Relaxed structures: NaCuBrI

Films of NaCuBrI with (11-20) faces were cut to different thicknesses. Each has the bulk's composition, and bare surfaces. Indices refer to the conventional cell of the ordered crystal (P3m1). The in-plane lattice was held at the bulk's, and all atoms relaxed.

NaCuBrI (P3m1), relaxed in HSE06 (our DFT code):
{"group": "P3m1", "cell": {"a": 4.45, "c": 7.434}, "sites": [["Br", "1a", 0, 0, 0.0277], ["Cu", "1a", 0, 0, 0.366], ["I", "1b", "1/3", "2/3", 0.4687], ["Na", "1b", "1/3", "2/3", 0.8876]]}

NaCuBrI (P3m1), relaxed in AM05 (SIESTA):
{"group": "P3m1", "cell": {"a": 4.417, "c": 7.441}, "sites": [["Br", "1a", 0, 0, 0.0331], ["Cu", "1a", 0, 0, 0.3665], ["I", "1b", "1/3", "2/3", 0.466], ["Na", "1b", "1/3", "2/3", 0.8844]]}

The (11-20) surface of NaCuBrI (P3m1), 4.3 Å film, relaxed in HSE06 (our DFT code):
8
Lattice="7.4323 0 0 0 7.7073 0 0 0 15.1647" pbc="T T F"
Br 7.123 6.565 6.319
I 3.86 3.855 6.393
Na 0.816 4.081 6.713
Cu 4.924 6.052 7.15
Cu 4.924 2.198 8.014
Na 0.816 0.227 8.451
I 3.86 0.001 8.771
Br 7.123 2.712 8.845

The (11-20) surface of NaCuBrI (P3m1), 4.3 Å film, relaxed in PBEsol (our DFT code):
8
Lattice="7.4095 0 0 0 7.4988 0 0 0 15.1647" pbc="T T F"
Br 7.074 6.409 6.295
I 3.866 3.761 6.431
Na 0.789 3.922 6.678
Cu 4.942 5.905 7.155
Cu 4.942 2.155 8.01
Na 0.789 0.173 8.486
I 3.866 0.012 8.734
Br 7.074 2.659 8.87

The (11-20) surface of NaCuBrI (P3m1), 4.3 Å film, relaxed in r2SCAN (our DFT code):
8
Lattice="7.4132 0 0 0 7.6029 0 0 0 15.1647" pbc="T T F"
Br 7.105 6.503 6.321
I 3.862 3.813 6.407
Na 0.776 3.98 6.634
Cu 4.937 5.979 7.161
Cu 4.937 2.178 8.004
Na 0.776 0.178 8.531
I 3.862 0.011 8.757
Br 7.105 2.702 8.844

The (11-20) surface of NaCuBrI (P3m1), 4.3 Å film, relaxed in AM05 (SIESTA):
8
Lattice="7.4429 0 0 0 7.6485 0 0 0 15.1647" pbc="T T F"
Br 7.114 6.544 6.231
I 3.883 3.809 6.395
Na 0.773 4.042 6.735
Cu 4.977 6.001 7.144
Cu 4.977 2.177 8.021
Na 0.773 0.218 8.43
I 3.883 7.634 8.769
Br 7.114 2.72 8.934

The (11-20) surface of NaCuBrI (P3m1), 6.5 Å film, relaxed in HSE06 (our DFT code):
12
Lattice="7.4323 0 0 0 7.7073 0 0 0 17.3293" pbc="T T F"
I 4.134 3.248 6.3
Br 6.9 6.629 6.272
Na 1.452 4.706 6.734
Cu 4.949 5.549 7.09
Na 6.76 0.367 8.665
Br 0.119 3.078 8.665
Cu 5.082 3.394 8.665
I 3.339 6.848 8.665
Cu 4.949 5.549 10.239
Na 1.452 4.706 10.595
I 4.134 3.248 11.03
Br 6.9 6.629 11.057

The (11-20) surface of NaCuBrI (P3m1), 6.5 Å film, relaxed in PBEsol (our DFT code):
12
Lattice="7.4095 0 0 0 7.4988 0 0 0 17.3293" pbc="T T F"
Br 6.8 6.424 6.323
I 4.189 3.116 6.384
Na 1.5 4.619 6.757
Cu 4.934 5.391 7.294
Na 6.457 0.4 8.665
Br 0.221 2.953 8.665
Cu 5.242 3.309 8.665
I 3.247 6.728 8.665
Cu 4.934 5.391 10.035
Na 1.5 4.619 10.572
I 4.189 3.116 10.945
Br 6.8 6.424 11.006

The (11-20) surface of NaCuBrI (P3m1), 6.5 Å film, relaxed in r2SCAN (our DFT code):
12
Lattice="7.4132 0 0 0 7.6029 0 0 0 17.3293" pbc="T T F"
Br 6.817 6.518 6.343
I 4.196 3.164 6.354
Na 1.492 4.676 6.748
Cu 4.927 5.456 7.294
Na 6.466 0.429 8.665
Br 0.249 2.982 8.665
Cu 5.241 3.368 8.665
I 3.218 6.814 8.665
Cu 4.927 5.456 10.036
Na 1.492 4.676 10.581
I 4.196 3.164 10.975
Br 6.817 6.518 10.986

The (11-20) surface of NaCuBrI (P3m1), 6.5 Å film, relaxed in AM05 (SIESTA):
12
Lattice="7.4429 0 0 0 7.6485 0 0 0 17.3293" pbc="T T F"
I 4.187 3.21 6.282
Br 6.888 6.581 6.283
Na 1.49 4.678 6.74
Cu 5.05 5.476 7.286
Na 6.528 0.407 8.665
Br 0.101 3.063 8.665
Cu 5.093 3.375 8.665
I 3.288 6.806 8.665
Cu 5.05 5.476 10.044
Na 1.49 4.678 10.589
I 4.187 3.21 11.047
Br 6.888 6.581 11.046

The (11-20) surface of NaCuBrI (P3m1), 8.7 Å film, relaxed in HSE06 (our DFT code):
16
Lattice="7.4323 0 0 0 7.7073 0 0 0 19.494" pbc="T T F"
Br 7.148 6.552 6.123
I 3.901 3.826 6.446
Na 0.834 4.044 6.429
Cu 4.99 6.059 7.036
Na 0.716 7.686 8.473
Cu 4.706 2.583 8.611
Br 7.243 2.633 8.619
I 3.907 0.016 8.678
I 3.907 3.869 10.816
Cu 4.706 6.437 10.883
Br 7.243 6.486 10.875
Na 0.716 3.833 11.021
Cu 4.99 2.205 12.458
I 3.901 7.68 13.048
Na 0.834 0.19 13.065
Br 7.148 2.698 13.371

The (11-20) surface of NaCuBrI (P3m1), 8.7 Å film, relaxed in PBEsol (our DFT code):
16
Lattice="7.4095 0 0 0 7.4988 0 0 0 19.494" pbc="T T F"
Br 7.071 6.399 6.14
Na 0.829 3.921 6.449
I 3.901 3.724 6.55
Cu 5.004 5.895 7.132
Na 0.738 7.444 8.484
Br 7.177 2.561 8.632
I 3.917 0.034 8.7
Cu 4.706 2.517 8.676
I 3.917 3.783 10.794
Cu 4.706 6.266 10.818
Br 7.177 6.31 10.861
Na 0.738 3.695 11.01
Cu 5.004 2.146 12.362
I 3.901 7.474 12.944
Na 0.829 0.171 13.045
Br 7.071 2.65 13.354

The (11-20) surface of NaCuBrI (P3m1), 8.7 Å film, relaxed in r2SCAN (our DFT code):
16
Lattice="7.4132 0 0 0 7.6029 0 0 0 19.494" pbc="T T F"
Br 7.105 6.475 6.153
Na 0.808 3.96 6.407
I 3.895 3.774 6.489
Cu 4.996 5.962 7.119
Na 0.736 7.57 8.488
Br 7.213 2.601 8.626
I 3.903 0.037 8.687
Cu 4.703 2.567 8.652
I 3.903 3.839 10.807
Cu 4.703 6.369 10.842
Br 7.213 6.402 10.868
Na 0.736 3.768 11.005
Cu 4.996 2.16 12.375
I 3.895 7.575 13.005
Na 0.808 0.158 13.087
Br 7.105 2.674 13.341

The (11-20) surface of NaCuBrI (P3m1), 8.7 Å film, relaxed in AM05 (SIESTA):
16
Lattice="7.4429 0 0 0 7.6485 0 0 0 19.494" pbc="T T F"
Br 7.107 6.526 6.075
Na 0.833 4.035 6.448
I 3.933 3.775 6.467
Cu 5.044 5.975 7.136
Na 0.693 7.601 8.447
Br 7.228 2.613 8.631
I 3.922 0.038 8.691
Cu 4.732 2.581 8.651
I 3.922 3.863 10.803
Cu 4.732 6.405 10.843
Br 7.228 6.437 10.863
Na 0.693 3.777 11.047
Cu 5.044 2.151 12.358
Na 0.833 0.21 13.046
I 3.933 7.599 13.027
Br 7.107 2.702 13.418

The (11-20) surface of NaCuBrI (P3m1), 10.8 Å film, relaxed in HSE06 (our DFT code):
20
Lattice="7.4323 0 0 0 7.7073 0 0 0 21.6586" pbc="T T F"
Br 7.124 6.563 6.072
Na 0.808 4.049 6.313
I 3.873 3.84 6.45
Cu 4.981 6.069 7.017
Na 0.725 7.67 8.428
Br 7.249 2.613 8.49
Cu 4.717 2.591 8.604
I 3.915 0.023 8.675
Na 0.811 3.81 10.829
I 3.974 3.851 10.829
Cu 4.76 6.397 10.829
Br 7.282 6.454 10.829
I 3.915 0.023 12.984
Cu 4.717 2.591 13.055
Br 7.249 2.613 13.169
Na 0.725 7.67 13.23
Cu 4.981 6.069 14.641
I 3.873 3.84 15.208
Na 0.808 4.049 15.346
Br 7.124 6.563 15.587

The (11-20) surface of NaCuBrI (P3m1), 10.8 Å film, relaxed in PBEsol (our DFT code):
20
Lattice="7.4095 0 0 0 7.4988 0 0 0 21.6586" pbc="T T F"
Br 7.028 6.412 6.111
Na 0.783 3.928 6.349
I 3.852 3.744 6.577
Cu 4.983 5.906 7.147
Na 0.757 7.429 8.447
Br 7.181 2.54 8.523
I 3.934 0.039 8.746
Cu 4.716 2.527 8.671
Na 0.87 3.676 10.829
I 4.005 3.757 10.829
Cu 4.778 6.225 10.829
Br 7.236 6.277 10.829
I 3.934 0.039 12.913
Cu 4.716 2.527 12.987
Br 7.181 2.54 13.136
Na 0.757 7.429 13.212
Cu 4.983 5.906 14.512
I 3.852 3.744 15.082
Na 0.783 3.928 15.31
Br 7.028 6.412 15.548

The (11-20) surface of NaCuBrI (P3m1), 10.8 Å film, relaxed in r2SCAN (our DFT code):
20
Lattice="7.4132 0 0 0 7.6029 0 0 0 21.6586" pbc="T T F"
Br 7.073 6.481 6.114
Na 0.771 3.96 6.302
I 3.854 3.792 6.502
Cu 4.981 5.972 7.121
Na 0.751 7.551 8.447
Br 7.219 2.578 8.513
Cu 4.713 2.577 8.638
I 3.916 0.044 8.71
Na 0.843 3.753 10.829
I 3.981 3.814 10.829
Cu 4.76 6.317 10.829
Br 7.257 6.371 10.829
I 3.916 0.044 12.948
Cu 4.713 2.577 13.021
Br 7.219 2.578 13.146
Na 0.751 7.551 13.212
Cu 4.981 5.972 14.538
I 3.854 3.792 15.157
Na 0.771 3.96 15.357
Br 7.073 6.481 15.545

The (11-20) surface of NaCuBrI (P3m1), 10.8 Å film, relaxed in AM05 (SIESTA):
20
Lattice="7.4429 0 0 0 7.6485 0 0 0 21.6586" pbc="T T F"
Br 7.069 6.545 6.031
Na 0.765 4.034 6.31
I 3.874 3.8 6.481
Cu 5.028 5.985 7.127
Na 0.715 7.583 8.406
Br 7.233 2.594 8.493
Cu 4.742 2.588 8.627
I 3.942 0.042 8.714
Na 0.868 3.755 10.829
I 4.026 3.838 10.829
Cu 4.812 6.355 10.829
Br 7.294 6.395 10.829
I 3.942 0.042 12.945
Cu 4.742 2.588 13.032
Br 7.233 2.594 13.165
Na 0.715 7.583 13.253
Cu 5.028 5.985 14.532
I 3.874 3.8 15.177
Na 0.765 4.034 15.349
Br 7.069 6.545 15.628
